Relaxed structures: ZrTiN2

In ZrTiN2, every Ti atom was replaced by Ge, Mo, Ru or W. Each began in the structure of ZrTiN2, and the atoms and the lattice relaxed within its symmetry.

ZrMoN2 (R-3m), held on the lattice of ZrTiN2, relaxed in PBEsol (Quantum ESPRESSO):
{"group": "R-3m", "cell": {"a": 3.105, "c": 15.159}, "sites": [["Mo", "3a", 0, 0, 0], ["N", "6c", 0, 0, 0.252], ["Zr", "3b", 0, 0, 0.5]]}
